Monoclinic MgZn3Se2Te2 from first principles

This crystal was modelled from HgZn3Se2Te2 (Pm; itself made from ZnTe by substitution) by replacing Hg by Mg.

Structure relaxed by r2SCAN in the program VASP. Also run on that structure: the hybrid HSE06 (VASP). Relaxed separately: PBEsol (VASP) and the machine-learned potential MACE-MPA-0.

Computing times, on virtual CPUs of a shared Intel Xeon server
Method | k-points | One run
r2SCAN (VASP) | 4×6×3 | 6.3 min on 1 CPU
PBEsol (VASP) | 4×6×3 | 95 s on 1 CPU
HSE06 (VASP) | 2×3×2 | 3.5 min on 2 CPUs
MACE-MPA-0 | n/a | under 1 s on 1 CPU
One run is the wall time to compute the 8-atom cell from scratch, at fixed geometry with those k-points, plus any analysis of its bands, orbitals and charges, which differs between methods.

Spin-orbit coupling is left out of the properties listed below, though the crystal holds Te.

Property | r2SCAN | HSE06 | PBEsol | MACE-MPA-0
Band gap (eV) | 1.59 | 2.03 | 0.99 | n/a
Formation energy (eV/atom) | −0.801 | n/a | −0.613 | −0.687
Volume per atom (Å³) | 26.56 | n/a | 26.15 | 27.62
Bulk modulus (GPa) | n/a | n/a | n/a | 45
Harmonic-mean electron mass (m_e) | 0.140 | n/a | 0.104 | n/a

In r2SCAN the gap is nearly direct; the valence edge is mainly Te p; the conduction edge is mainly Zn s and Se s.

At 0 K, MACE-MPA-0 finds no imaginary vibration in a supercell of 32 atoms.

{"space_group": "Pm (No. 6)", "abc_angstrom": [5.935, 4.21, 8.505], "angles": [90, 90.14, 90], "sites": [["Zn", "1a", 0.5143, 0, 0.5176], ["Zn", "1b", 0.0156, 0.5, 0.7384], ["Zn", "1a", 0.4836, 0, 0.9789], ["Se", "1a", 0.2454, 0, 0.7403], ["Se", "1b", 0.7432, 0.5, 0.5183], ["Te", "1b", 0.7469, 0.5, 0.9842], ["Te", "1a", 0.2726, 0, 0.2549], ["Mg", "1b", 0.9783, 0.5, 0.2674]]}

Mg has 1 Se at 2.55 and 3 Te at 2.74 to 2.77 Å.